Relaxed structures: Mn5FeCo4

In Mn5FeCo4, every Mn atom was replaced by Ni or Re. Each began in the structure of Mn5FeCo4, and the atoms and the lattice relaxed within its symmetry.

Mn5FeCo4 (P4/mmm), spin-polarized, relaxed in SOGGA (VASP):
{"group": "P4/mmm", "cell": {"a": 2.796, "c": 13.969}, "sites": [["Co", "2h", 0.5, 0.5, 0.1006], ["Co", "2h", 0.5, 0.5, 0.3011], ["Fe", "1d", 0.5, 0.5, 0.5], ["Mn", "1a", 0, 0, 0], ["Mn", "2g", 0, 0, 0.201], ["Mn", "2g", 0, 0, 0.402]]}

Ni5FeCo4 (P4/mmm), spin-polarized, unstable to distortion according to a learned potential, relaxed in SOGGA (VASP):
{"group": "P4/mmm", "cell": {"a": 2.908, "c": 12.492}, "sites": [["Co", "2h", 0.5, 0.5, 0.0995], ["Co", "2h", 0.5, 0.5, 0.2978], ["Fe", "1d", 0.5, 0.5, 0.5], ["Ni", "1a", 0, 0, 0], ["Ni", "2g", 0, 0, 0.1998], ["Ni", "2g", 0, 0, 0.3988]]}

Ni5FeCo4 (P4/mmm), spin-polarized, unstable to distortion according to a learned potential, relaxed in r2SCAN (our DFT code):
{"group": "P4/mmm", "cell": {"a": 2.97, "c": 12.459}, "sites": [["Co", "2h", 0.5, 0.5, 0.0999], ["Co", "2h", 0.5, 0.5, 0.2972], ["Fe", "1d", 0.5, 0.5, 0.5], ["Ni", "1a", 0, 0, 0], ["Ni", "2g", 0, 0, 0.1997], ["Ni", "2g", 0, 0, 0.3974]]}

Ni5FeCo4 (P4/mmm), held on the lattice of Mn5FeCo4, spin-polarized, relaxed in PBEsol (our DFT code):
{"group": "P4/mmm", "cell": {"a": 2.803, "c": 14.005}, "sites": [["Co", "2h", 0.5, 0.5, 0.099], ["Co", "2h", 0.5, 0.5, 0.2948], ["Fe", "1d", 0.5, 0.5, 0.5], ["Ni", "1a", 0, 0, 0], ["Ni", "2g", 0, 0, 0.1978], ["Ni", "2g", 0, 0, 0.3985]]}

Ni5FeCo4 (P4/mmm), held on the lattice of Mn5FeCo4, spin-polarized, relaxed in SOGGA (VASP):
{"group": "P4/mmm", "cell": {"a": 2.796, "c": 13.969}, "sites": [["Co", "2h", 0.5, 0.5, 0.099], ["Co", "2h", 0.5, 0.5, 0.2948], ["Fe", "1d", 0.5, 0.5, 0.5], ["Ni", "1a", 0, 0, 0], ["Ni", "2g", 0, 0, 0.1977], ["Ni", "2g", 0, 0, 0.3981]]}

Ni5FeCo4 (P4/mmm), held on the lattice of Mn5FeCo4, spin-polarized, relaxed in r2SCAN (our DFT code):
{"group": "P4/mmm", "cell": {"a": 2.852, "c": 14.24}, "sites": [["Co", "2h", 0.5, 0.5, 0.0992], ["Co", "2h", 0.5, 0.5, 0.297], ["Fe", "1d", 0.5, 0.5, 0.5], ["Ni", "1a", 0, 0, 0], ["Ni", "2g", 0, 0, 0.1985], ["Ni", "2g", 0, 0, 0.399]]}
